Relaxed structures: Sn2GeSiO8

Biaxial strain was applied to Sn2GeSiO8 in the (001) plane. Positive strain is tensile. Indices refer to the conventional cell of the ordered crystal (Pm). The atoms and the rest of the lattice relaxed, so that the only stress is the imposed one.

Sn2GeSiO8 (Pm), relaxed in PBE (VASP):
{"group": "Pm", "cell": {"a": 4.554, "b": 3.041, "c": 9.264, "beta": 90.52}, "sites": [["Ge", "1b", 0.4972, 0.5, 0.7323], ["O", "1a", 0.2875, 0, 0.6409], ["O", "1a", 0.3032, 0, 0.1629], ["O", "1a", 0.6769, 0, 0.8253], ["O", "1a", 0.7294, 0, 0.3716], ["O", "1b", 0.1742, 0.5, 0.4251], ["O", "1b", 0.2132, 0.5, 0.8848], ["O", "1b", 0.7996, 0.5, 0.0939], ["O", "1b", 0.8107, 0.5, 0.5957], ["Si", "1a", 0.0002, 0, 0.5101], ["Sn", "1a", 0.0024, 0, 0.9884], ["Sn", "1b", 0.5057, 0.5, 0.2689]]}

Sn2GeSiO8 (Pm), +0.5% biaxial strain in the (001) plane, relaxed in PBE (VASP):
{"group": "Pm", "cell": {"a": 4.577, "b": 3.056, "c": 9.212, "beta": 90.52}, "sites": [["Ge", "1b", 0.4969, 0.5, 0.7325], ["O", "1a", 0.288, 0, 0.6402], ["O", "1a", 0.3066, 0, 0.1619], ["O", "1a", 0.6744, 0, 0.8263], ["O", "1a", 0.7282, 0, 0.3721], ["O", "1b", 0.1721, 0.5, 0.4241], ["O", "1b", 0.2113, 0.5, 0.8841], ["O", "1b", 0.8028, 0.5, 0.0948], ["O", "1b", 0.8114, 0.5, 0.5966], ["Si", "1a", 0.9999, 0, 0.51], ["Sn", "1a", 0.0025, 0, 0.9884], ["Sn", "1b", 0.5059, 0.5, 0.2689]]}

Sn2GeSiO8 (Pm), +1% biaxial strain in the (001) plane, relaxed in PBE (VASP):
{"group": "Pm", "cell": {"a": 4.6, "b": 3.072, "c": 9.161, "beta": 90.53}, "sites": [["Ge", "1b", 0.4966, 0.5, 0.7326], ["O", "1a", 0.2883, 0, 0.6396], ["O", "1a", 0.3092, 0, 0.1612], ["O", "1a", 0.6723, 0, 0.8272], ["O", "1a", 0.7275, 0, 0.3724], ["O", "1b", 0.1707, 0.5, 0.4234], ["O", "1b", 0.2099, 0.5, 0.8837], ["O", "1b", 0.8051, 0.5, 0.0953], ["O", "1b", 0.8118, 0.5, 0.5973], ["Si", "1a", 0.9998, 0, 0.5099], ["Sn", "1a", 0.0027, 0, 0.9884], ["Sn", "1b", 0.5062, 0.5, 0.2689]]}

Sn2GeSiO8 (Pm), +1.5% biaxial strain in the (001) plane, relaxed in PBE (VASP):
{"group": "Pm", "cell": {"a": 4.622, "b": 3.087, "c": 9.11, "beta": 90.54}, "sites": [["Ge", "1b", 0.4964, 0.5, 0.7328], ["O", "1a", 0.2885, 0, 0.6389], ["O", "1a", 0.3117, 0, 0.1605], ["O", "1a", 0.6706, 0, 0.828], ["O", "1a", 0.7263, 0, 0.3728], ["O", "1b", 0.1686, 0.5, 0.4223], ["O", "1b", 0.2088, 0.5, 0.8833], ["O", "1b", 0.8081, 0.5, 0.0963], ["O", "1b", 0.8123, 0.5, 0.5981], ["Si", "1a", 0.9995, 0, 0.5097], ["Sn", "1a", 0.0029, 0, 0.9885], ["Sn", "1b", 0.5063, 0.5, 0.2689]]}

Sn2GeSiO8 (Pm), +1.5% biaxial strain in the (001) plane, other dimensions held, relaxed in PBE (VASP):
{"group": "Pm", "cell": {"a": 4.622, "b": 3.087, "c": 9.264, "beta": 90.52}, "sites": [["Ge", "1b", 0.4964, 0.5, 0.7325], ["O", "1a", 0.2868, 0, 0.6398], ["O", "1a", 0.3115, 0, 0.1616], ["O", "1a", 0.6716, 0, 0.8266], ["O", "1a", 0.7273, 0, 0.3724], ["O", "1b", 0.1703, 0.5, 0.4237], ["O", "1b", 0.2092, 0.5, 0.8841], ["O", "1b", 0.8074, 0.5, 0.0953], ["O", "1b", 0.8107, 0.5, 0.5967], ["Si", "1a", 0.9995, 0, 0.5098], ["Sn", "1a", 0.0029, 0, 0.9884], ["Sn", "1b", 0.5064, 0.5, 0.2691]]}
